Relaxed structures: GaAlN2

In GaAlN2, every Ga atom was replaced by B, Sc or In. Each began in the structure of GaAlN2, and the atoms and the lattice relaxed within its symmetry.

GaAlN2 (P3m1), relaxed in PBE:
{"group": "P3m1", "cell": {"a": 3.174, "c": 15.408}, "sites": [["Al", "1a", 0, 0, 0.1659], ["Al", "1c", "2/3", "1/3", 0.0038], ["Al", "1c", "2/3", "1/3", 0.3278], ["Ga", "1a", 0, 0, 0.4951], ["Ga", "1a", 0, 0, 0.8374], ["Ga", "1c", "2/3", "1/3", 0.6661], ["N", "1a", 0, 0, 0.2898], ["N", "1a", 0, 0, 0.6235], ["N", "1a", 0, 0, 0.9664], ["N", "1c", "2/3", "1/3", 0.1278], ["N", "1c", "2/3", "1/3", 0.4518], ["N", "1c", "2/3", "1/3", 0.7946]]}

BAlN2 (P3m1), relaxed in PBE:
{"group": "P3m1", "cell": {"a": 2.857, "c": 14.1}, "sites": [["Al", "1a", 0, 0, 0.1654], ["Al", "1c", "2/3", "1/3", 0.3509], ["Al", "1c", "2/3", "1/3", 0.9799], ["B", "1a", 0, 0, 0.5234], ["B", "1a", 0, 0, 0.8199], ["B", "1c", "2/3", "1/3", 0.6715], ["N", "1a", 0, 0, 0.2978], ["N", "1a", 0, 0, 0.6336], ["N", "1a", 0, 0, 0.9279], ["N", "1c", "2/3", "1/3", 0.1123], ["N", "1c", "2/3", "1/3", 0.4859], ["N", "1c", "2/3", "1/3", 0.7815]]}

ScAlN2 (P3m1), relaxed in PBE:
{"group": "P3m1", "cell": {"a": 3.316, "c": 15.796}, "sites": [["Al", "1a", 0, 0, 0.1668], ["Al", "1c", "2/3", "1/3", 0.014], ["Al", "1c", "2/3", "1/3", 0.3199], ["N", "1a", 0, 0, 0.2878], ["N", "1a", 0, 0, 0.6179], ["N", "1a", 0, 0, 0.9805], ["N", "1c", "2/3", "1/3", 0.1347], ["N", "1c", "2/3", "1/3", 0.4397], ["N", "1c", "2/3", "1/3", 0.7984], ["Sc", "1a", 0, 0, 0.4828], ["Sc", "1a", 0, 0, 0.844], ["Sc", "1c", "2/3", "1/3", 0.6634]]}

ScAlN2 (P3m1), held on the lattice of GaAlN2, relaxed in PBE:
{"group": "P3m1", "cell": {"a": 3.174, "c": 15.408}, "sites": [["Al", "1a", 0, 0, 0.1664], ["Al", "1c", "2/3", "1/3", 0.0143], ["Al", "1c", "2/3", "1/3", 0.3185], ["N", "1a", 0, 0, 0.2868], ["N", "1a", 0, 0, 0.617], ["N", "1a", 0, 0, 0.9813], ["N", "1c", "2/3", "1/3", 0.1345], ["N", "1c", "2/3", "1/3", 0.4377], ["N", "1c", "2/3", "1/3", 0.7984], ["Sc", "1a", 0, 0, 0.4836], ["Sc", "1a", 0, 0, 0.8465], ["Sc", "1c", "2/3", "1/3", 0.6651]]}
